Relaxed structures: Ir3CuAl12

Hydrostatic pressure was applied to Ir3CuAl12. The atoms and the lattice relaxed at each pressure.

Ir3CuAl12 (Pmm2), unstable to distortion according to a learned potential, relaxed in PBE (VASP):
{"group": "Pmm2", "cell": {"a": 4.471, "b": 7.74, "c": 7.205}, "sites": [["Al", "1a", 0, 0, 0.0011], ["Al", "1b", 0, 0.5, 0.9889], ["Al", "1c", 0.5, 0, 0.5181], ["Al", "1d", 0.5, 0.5, 0.4907], ["Al", "2g", 0, 0.1742, 0.6738], ["Al", "2g", 0, 0.3294, 0.3272], ["Al", "2h", 0.5, 0.1712, 0.1756], ["Al", "2h", 0.5, 0.3245, 0.8232], ["Cu", "1c", 0.5, 0, 0.855], ["Ir", "1a", 0, 0, 0.3514], ["Ir", "1b", 0, 0.5, 0.6479], ["Ir", "1d", 0.5, 0.5, 0.1473]]}

Ir3CuAl12 (Pmm2), at 2.5 GPa, relaxed in r2SCAN (VASP):
{"group": "Pmm2", "cell": {"a": 4.36, "b": 7.656, "c": 7.171}, "sites": [["Al", "1a", 0, 0, 0.9983], ["Al", "1b", 0, 0.5, 0.9914], ["Al", "1c", 0.5, 0, 0.5161], ["Al", "1d", 0.5, 0.5, 0.4939], ["Al", "2g", 0, 0.1734, 0.6718], ["Al", "2g", 0, 0.3305, 0.3289], ["Al", "2h", 0.5, 0.1705, 0.1728], ["Al", "2h", 0.5, 0.3254, 0.8254], ["Cu", "1c", 0.5, 0, 0.8492], ["Ir", "1a", 0, 0, 0.3465], ["Ir", "1b", 0, 0.5, 0.6534], ["Ir", "1d", 0.5, 0.5, 0.1534]]}

Ir3CuAl12 (Pmm2), at 2.5 GPa, relaxed in PBE (VASP):
{"group": "Pmm2", "cell": {"a": 4.435, "b": 7.693, "c": 7.175}, "sites": [["Al", "1a", 0, 0, 0.0004], ["Al", "1b", 0, 0.5, 0.9894], ["Al", "1c", 0.5, 0, 0.518], ["Al", "1d", 0.5, 0.5, 0.4913], ["Al", "2g", 0, 0.1738, 0.6735], ["Al", "2g", 0, 0.3296, 0.3271], ["Al", "2h", 0.5, 0.1709, 0.1754], ["Al", "2h", 0.5, 0.3244, 0.8235], ["Cu", "1c", 0.5, 0, 0.8541], ["Ir", "1a", 0, 0, 0.3502], ["Ir", "1b", 0, 0.5, 0.6491], ["Ir", "1d", 0.5, 0.5, 0.1484]]}

Ir3CuAl12 (Pmm2), at 5 GPa, relaxed in r2SCAN (VASP):
{"group": "Pmm2", "cell": {"a": 4.331, "b": 7.616, "c": 7.146}, "sites": [["Al", "1a", 0, 0, 0.9979], ["Al", "1b", 0, 0.5, 0.9918], ["Al", "1c", 0.5, 0, 0.516], ["Al", "1d", 0.5, 0.5, 0.4943], ["Al", "2g", 0, 0.1733, 0.6715], ["Al", "2g", 0, 0.3306, 0.3289], ["Al", "2h", 0.5, 0.1703, 0.1727], ["Al", "2h", 0.5, 0.3253, 0.8257], ["Cu", "1c", 0.5, 0, 0.8485], ["Ir", "1a", 0, 0, 0.3456], ["Ir", "1b", 0, 0.5, 0.6542], ["Ir", "1d", 0.5, 0.5, 0.1542]]}

Ir3CuAl12 (Pmm2), at 5 GPa, relaxed in PBE (VASP):
{"group": "Pmm2", "cell": {"a": 4.402, "b": 7.649, "c": 7.148}, "sites": [["Al", "1a", 0, 0, 0.9998], ["Al", "1b", 0, 0.5, 0.9899], ["Al", "1c", 0.5, 0, 0.5179], ["Al", "1d", 0.5, 0.5, 0.4919], ["Al", "2g", 0, 0.1736, 0.6732], ["Al", "2g", 0, 0.3297, 0.3271], ["Al", "2h", 0.5, 0.1707, 0.1751], ["Al", "2h", 0.5, 0.3243, 0.8238], ["Cu", "1c", 0.5, 0, 0.8532], ["Ir", "1a", 0, 0, 0.3492], ["Ir", "1b", 0, 0.5, 0.6502], ["Ir", "1d", 0.5, 0.5, 0.1494]]}

Ir3CuAl12 (Pmm2), at 10 GPa, relaxed in r2SCAN (VASP):
{"group": "Pmm2", "cell": {"a": 4.278, "b": 7.543, "c": 7.101}, "sites": [["Al", "1a", 0, 0, 0.997], ["Al", "1b", 0, 0.5, 0.9926], ["Al", "1c", 0.5, 0, 0.5157], ["Al", "1d", 0.5, 0.5, 0.4951], ["Al", "2g", 0, 0.1731, 0.6709], ["Al", "2g", 0, 0.3307, 0.329], ["Al", "2h", 0.5, 0.1701, 0.1722], ["Al", "2h", 0.5, 0.325, 0.8264], ["Cu", "1c", 0.5, 0, 0.8471], ["Ir", "1a", 0, 0, 0.3441], ["Ir", "1b", 0, 0.5, 0.6558], ["Ir", "1d", 0.5, 0.5, 0.1557]]}

Ir3CuAl12 (Pmm2), at 10 GPa, relaxed in PBE (VASP):
{"group": "Pmm2", "cell": {"a": 4.344, "b": 7.57, "c": 7.098}, "sites": [["Al", "1a", 0, 0, 0.9988], ["Al", "1b", 0, 0.5, 0.9908], ["Al", "1c", 0.5, 0, 0.5177], ["Al", "1d", 0.5, 0.5, 0.4928], ["Al", "2g", 0, 0.1731, 0.6727], ["Al", "2g", 0, 0.33, 0.3271], ["Al", "2h", 0.5, 0.1703, 0.1746], ["Al", "2h", 0.5, 0.3241, 0.8243], ["Cu", "1c", 0.5, 0, 0.8517], ["Ir", "1a", 0, 0, 0.3474], ["Ir", "1b", 0, 0.5, 0.6521], ["Ir", "1d", 0.5, 0.5, 0.1511]]}
